Relaxed structures: Ge2BiSbTe5

The amount of Cu in Ge2BiSbTe5 was varied, by putting it in place of one Ge atom (site 1 of 2) in cells of 36 and 18 atoms. In each cell the atoms and the lattice relaxed.

Cu substituting for Ge (site 1 of 2) in Ge2BiSbTe5 (R3m), 12.5% Cu, relaxed in rev-vdW-DF2 (VASP):
{"group": "R3m", "cell": {"a": 8.482, "c": 53.714}, "sites": [["Bi", "3a", 0, 0, 0.6898], ["Bi", "9b", 0.0003, 0.5002, 0.6901], ["Cu", "3a", 0, 0, 0.9286], ["Ge", "3a", 0, 0, 0.5071], ["Ge", "9b", 0.0022, 0.5011, 0.507], ["Ge", "9b", 0.0024, 0.5012, 0.9076], ["Sb", "3a", 0, 0, 0.1008], ["Sb", "9b", 0.0006, 0.5003, 0.1011], ["Te", "3a", 0, 0, 0.2001], ["Te", "3a", 0, 0, 0.3972], ["Te", "3a", 0, 0, 0.6006], ["Te", "3a", 0, 0, 0.8008], ["Te", "3a", 0, 0, 0.9892], ["Te", "9b", 0.0002, 0.5001, 0.3976], ["Te", "9b", 0.0005, 0.5002, 0.8009], ["Te", "9b", 0.0006, 0.5003, 0.9895], ["Te", "9b", 0.1673, 0.3346, 0.534], ["Te", "9b", 0.1724, 0.3449, 0.9342]]}

Cu substituting for Ge (site 1 of 2) in Ge2BiSbTe5 (R3m), 25% Cu, relaxed in rev-vdW-DF2 (VASP):
18
Lattice="2.1179 3.6684 0 -2.1179 3.6684 0 2.1179 -1.2228 35.6955" pbc="T T T"
Bi 0 4.891 1.31
Te 0 2.446 3.477
Sb 2.118 3.668 5.483
Te 0 4.891 7.257
Ge 0 2.446 9.409
Te 2.118 3.668 10.834
Te 0 2.446 13.815
Cu 0 4.891 14.476
Te 0 4.891 17.094
Bi 0 2.446 18.941
Te 2.118 3.668 21.164
Sb 2.118 1.223 23.13
Te 0 2.446 24.931
Ge 2.118 3.668 27.04
Te 2.118 1.223 28.494
Ge 0 2.446 30.681
Te 2.118 3.668 32.113
Te 0 2.446 35.181
